Relaxed structures: Se

The amount of Br in Se was varied, by putting it in place of one Se atom in cells of 27, 18 and 9 atoms. In each cell the atoms and the lattice relaxed.

Br substituting for Se in Se (P3121), 3.7% Br, relaxed in PBE+D3(BJ) (GPAW):
27
Lattice="0 7.0099 5.2339 -6.0325 3.472 -5.1903 -6.0325 -3.472 5.1903" pbc="T T T"
Br -5.24 3.479 -3.455
Se -6.697 4.522 -1.428
Se -10.529 2.649 0.001
Se -2.487 2.643 -0.013
Se -4.54 6.12 0.032
Se -6.554 2.712 0.076
Se -8.552 6.106 0.067
Se -6.985 0.007 1.735
Se -2.96 0.007 1.735
Se -0.991 3.477 1.742
Se -9.038 3.515 1.752
Se -4.988 3.531 1.811
Se -7.024 7.02 1.771
Se -3.005 6.981 1.761
Se -2.519 4.39 3.447
Se -8.48 0.887 3.461
Se -4.472 0.882 3.461
Se -10.573 4.377 3.481
Se -6.517 4.397 3.511
Se -4.497 7.847 3.513
Se -8.52 7.853 3.526
Se -0.665 5.975 4.941
Se -6.517 2.628 5.193
Se -8.48 6.137 5.243
Se -4.472 6.142 5.242
Se -4.988 3.493 6.893
Se -6.554 4.313 8.627

Br substituting for Se in Se (P3121), 5.56% Br, relaxed in PBE+D3(BJ) (GPAW):
18
Lattice="0 6.9529 0.0383 -6.013 -3.4764 -0.0192 0 0.0606 10.4857" pbc="T T T"
Se -2.447 2.547 0.042
Se -2.999 0.01 1.748
Br -5.216 3.487 1.767
Se -0.984 3.487 1.767
Se -4.484 0.875 3.511
Se -2.447 4.426 3.492
Se -0.694 1.08 3.76
Se -4.474 -0.826 5.246
Se -2.435 2.688 5.253
Se -0.524 6.199 5.298
Se -2.936 0.04 6.99
Se -4.962 3.517 7.01
Se -0.893 3.517 7.01
Se -0.524 0.835 8.722
Se -4.474 0.906 8.735
Se -2.435 4.345 8.766
Se -0.694 5.954 10.259
Se -4.484 -0.794 10.47

Br substituting for Se in Se (P3121), 11.1% Br, relaxed in PBE+D3(BJ) (GPAW):
9
Lattice="2.0387 -3.3395 -5.1857 -4.1792 -0.1797 -5.1127 2.3469 3.5439 -5.1979" pbc="T T T"
Br 1.293 0.168 -13.555
Se -0.623 1.031 -11.839
Se -0.459 -0.841 -10.304
Se 1.128 0.034 -8.623
Se 1.765 -2.458 -6.952
Se -0.429 0.756 -6.881
Se 1.738 2.491 -5.551
Se -0.401 -0.914 -5.185
Se 1.199 0.036 -3.479
